InAlSn2O6 (R3)

This crystal was derived from CuAlSn2O6 (R3; itself made from ZnSnO3 by substitution) by replacing Cu by In.

The geometry is from PBEsol (VASP, 520 eV cutoff) under symmetry constraints. Values from the machine-learned potential MACE-MPA-0 follow a separate relaxation.

Computing times, on virtual CPUs of a shared server
Method | k-points | One run
PBEsol (VASP) | 8×8×8 | 2.7 min on 2 CPUs
MACE-MPA-0 | n/a | under 1 s on 1 CPU
One run is the wall time to compute the 10-atom cell from scratch, at fixed geometry with those k-points, plus any analysis of its bands, orbitals and charges, which differs between methods.

In PBEsol, the valence edge lies off the points of symmetry and was only roughly located, which at times puts the hole mass 10% or more off.

data_InAlSn2O6
_symmetry_space_group_name_H-M 'R3'
_symmetry_Int_Tables_number 146
_cell_length_a 5.441
_cell_length_b 5.441
_cell_length_c 14.42
_cell_angle_alpha 90
_cell_angle_beta 90
_cell_angle_gamma 120
loop_
_atom_site_label
_atom_site_fract_x
_atom_site_fract_y
_atom_site_fract_z
O1 0.0088 0.3584 0.262
O2 0.6251 0.0464 0.0802
Al1 0 0 0.655
In1 0 0 0.3415
Sn1 0 0 0.8582
Sn2 0 0 0.1188

Al has 6 O at 1.93 to 1.97 Å; In has 6 O at 2.14 to 2.24 Å.

At 0 K, MACE-MPA-0 finds no imaginary vibration in a supercell of 80 atoms.

Property | PBEsol | MACE-MPA-0
Band gap (eV) | 1.15 | n/a
Formation energy (eV/atom) | −1.825 | −1.861
Volume per atom (Å³) | 12.33 | 12.76
Bulk modulus (GPa) | n/a | 139
Harmonic-mean electron mass (m_e) | 1.301 | n/a
Harmonic-mean hole mass (m_e) | 2.23 | n/a

In PBEsol the gap is indirect; the valence edge is mainly O p and Sn s; the conduction edge is mainly Sn s and O p.